Relaxed structures: GaAlN2

In GaAlN2, every Al atom was replaced by Sc, Y or In. Each began in the structure of GaAlN2, and the atoms and the lattice relaxed within its symmetry.

GaAlN2 (P3m1), relaxed in optB88-vdW (CP2K):
{"group": "P3m1", "cell": {"a": 3.173, "c": 5.152}, "sites": [["Al", "1a", 0, 0, 0.5002], ["Ga", "1c", "2/3", "1/3", 0.0015], ["N", "1a", 0, 0, 0.869], ["N", "1c", "2/3", "1/3", 0.3893]]}

GaScN2 (P3m1), relaxed in optB88-vdW (CP2K):
{"group": "P3m1", "cell": {"a": 3.393, "c": 5.296}, "sites": [["Ga", "1c", "2/3", "1/3", 0.0007], ["N", "1a", 0, 0, 0.8945], ["N", "1c", "2/3", "1/3", 0.3745], ["Sc", "1a", 0, 0, 0.4903]]}

GaYN2 (P3m1), relaxed in PBE (VASP):
{"group": "P3m1", "cell": {"a": 3.561, "c": 5.517}, "sites": [["Ga", "1c", "2/3", "1/3", 0.0059], ["N", "1a", 0, 0, 0.9095], ["N", "1c", "2/3", "1/3", 0.3569], ["Y", "1a", 0, 0, 0.4877]]}

GaInN2 (P3m1), relaxed in PBE (VASP):
{"group": "P3m1", "cell": {"a": 3.398, "c": 5.562}, "sites": [["Ga", "1c", "2/3", "1/3", 0.005], ["In", "1a", 0, 0, 0.5025], ["N", "1a", 0, 0, 0.8976], ["N", "1c", "2/3", "1/3", 0.3549]]}

GaInN2 (P3m1), relaxed in optB88-vdW (CP2K):
{"group": "P3m1", "cell": {"a": 3.409, "c": 5.59}, "sites": [["Ga", "1c", "2/3", "1/3", 0.0049], ["In", "1a", 0, 0, 0.5032], ["N", "1a", 0, 0, 0.8976], ["N", "1c", "2/3", "1/3", 0.3543]]}

GaScN2 (P3m1), held on the lattice of GaAlN2, relaxed in PBE (VASP):
{"group": "P3m1", "cell": {"a": 3.172, "c": 5.143}, "sites": [["Ga", "1c", "2/3", "1/3", 0.0005], ["N", "1a", 0, 0, 0.8958], ["N", "1c", "2/3", "1/3", 0.3655], ["Sc", "1a", 0, 0, 0.4983]]}

GaScN2 (P3m1), held on the lattice of GaAlN2, relaxed in optB88-vdW (CP2K):
{"group": "P3m1", "cell": {"a": 3.173, "c": 5.152}, "sites": [["Ga", "1c", "2/3", "1/3", 0.0001], ["N", "1a", 0, 0, 0.8942], ["N", "1c", "2/3", "1/3", 0.367], ["Sc", "1a", 0, 0, 0.4987]]}
